Relaxed structures: Zr3Ga2

Biaxial strain was applied to Zr3Ga2 in the (001) plane. Positive strain is tensile. The atoms and the rest of the lattice relaxed, so that the only stress is the imposed one.

Zr3Ga2 (P4/mbm), -1.5% biaxial strain in the (001) plane, relaxed in PBEsol (VASP):
{"group": "P4/mbm", "cell": {"a": 7.157, "c": 3.723}, "sites": [["Ga", "4g", 0.1233, 0.3767, 0], ["Zr", "2a", 0, 0, 0], ["Zr", "4h", 0.1766, 0.6766, 0.5]]}

Zr3Ga2 (P4/mbm), -0.75% biaxial strain in the (001) plane, relaxed in PBEsol (VASP):
{"group": "P4/mbm", "cell": {"a": 7.212, "c": 3.696}, "sites": [["Ga", "4g", 0.1231, 0.3769, 0], ["Zr", "2a", 0, 0, 0], ["Zr", "4h", 0.1767, 0.6767, 0.5]]}

Zr3Ga2 (P4/mbm), +0.75% biaxial strain in the (001) plane, relaxed in PBEsol (VASP):
{"group": "P4/mbm", "cell": {"a": 7.321, "c": 3.626}, "sites": [["Ga", "4g", 0.1225, 0.3775, 0], ["Zr", "2a", 0, 0, 0], ["Zr", "4h", 0.177, 0.677, 0.5]]}

Zr3Ga2 (P4/mbm), +1.5% biaxial strain in the (001) plane, relaxed in PBEsol (VASP):
{"group": "P4/mbm", "cell": {"a": 7.375, "c": 3.578}, "sites": [["Ga", "4g", 0.122, 0.378, 0], ["Zr", "2a", 0, 0, 0], ["Zr", "4h", 0.1773, 0.6773, 0.5]]}

Zr3Ga2 (P4/mbm), +1.5% biaxial strain in the (001) plane, other dimensions held, relaxed in PBEsol (VASP):
{"group": "P4/mbm", "cell": {"a": 7.375, "c": 3.667}, "sites": [["Ga", "4g", 0.1227, 0.3773, 0], ["Zr", "2a", 0, 0, 0], ["Zr", "4h", 0.1769, 0.6769, 0.5]]}
